Relaxed structures: HgTe

In HgTe, every Te atom was replaced by S or Se. Each began in the structure of HgTe, and the atoms and the lattice relaxed within its symmetry.

HgTe (P3221), relaxed in MS-B86bl (VASP) (doubtful: it relaxed to a cell whose proportions differ from the given one's by over 8%):
{"group": "P3_221", "cell": {"a": 5.125, "c": 10.446}, "sites": [["Hg", "3a", 0, 0.2329, "1/3"], ["Te", "3b", 0, 0.5467, "5/6"]]}

HgSe (P3221), relaxed in r2SCAN (VASP):
{"group": "P3_221", "cell": {"a": 4.414, "c": 9.902}, "sites": [["Hg", "3a", 0, 0.2812, "1/3"], ["Se", "3b", 0, 0.5046, "5/6"]]}
